Monoclinic YZrSe3 from first principles

The starting structure is a calculated one from the Alexandria database (agm003718330).

Structure relaxed by r2SCAN in our DFT code. Also run on that structure: the hybrid HSE06 (our DFT code). Relaxed separately: PBEsol (our DFT code) and the machine-learned potential PET-MAD-S 1.6.

Computing times, on virtual CPUs of a shared AMD EPYC server
Method | k-points | One run
r2SCAN (our DFT code) | 4×8×4 | 76 s on 1 CPU
r2SCAN (GPAW) | 4×8×4 | not given
PBEsol (our DFT code) | 4×8×4 | 58 s on 1 CPU
r2SCAN+SOC (our DFT code) | 4×8×4 | 83 s on 4 CPUs
v2-sregTM (VASP) | 4×8×4 | not given
HISS (our DFT code) | 2×5×2 | 2.5 min on 1 CPU
HSE06 (our DFT code) | 4×8×4 | 3.3 min on 6 CPUs
PET-MAD-S 1.6 | n/a | under 1 s on 1 CPU
One run is the wall time to compute the 10-atom cell from scratch, at fixed geometry with those k-points, plus any analysis of its bands, orbitals and charges, which differs between methods.

HSE06 tends to make a metal's bands too wide and its moments too large, so a GGA is often nearer to measurement. The density of states is a broadened average over interpolated bands, and can be 20% or more from the value at the Fermi level itself.

Property | r2SCAN | HSE06 | PBEsol | PET-MAD-S 1.6
Formation energy (eV/atom) | −1.801 | n/a | −1.603 | −1.823
Volume per atom (Å³) | 24.29 | n/a | 23.26 | 24.33
Bulk modulus (GPa) | n/a | n/a | 75 | 66
Density of states at E_F (states/eV per atom) | 0.58 | 0.50 | 0.56 | n/a
Shear modulus (GPa) | n/a | n/a | 38 | 35
Debye temperature from elasticity (K) | n/a | n/a | 294 | 283
Highest phonon at Γ (cm⁻¹) | n/a | n/a | 237 | 232

It has no band gap in r2SCAN, and the states at the Fermi level are mainly Zr d. It has none in HSE06 either.

At 0 K, PBEsol finds no imaginary vibration at the zone centre.

data_YZrSe3
_symmetry_space_group_name_H-M 'P21/m'
_symmetry_Int_Tables_number 11
_cell_length_a 7.809
_cell_length_b 3.886
_cell_length_c 8.077
_cell_angle_alpha 90
_cell_angle_beta 97.67
_cell_angle_gamma 90
loop_
_atom_site_label
_atom_site_fract_x
_atom_site_fract_y
_atom_site_fract_z
Se1 0.8756 0.25 0.1013
Se2 0.4015 0.25 0.1874
Se3 0.1992 0.25 0.5361
Y1 0.1136 0.75 0.2796
Zr1 0.3609 0.25 0.8454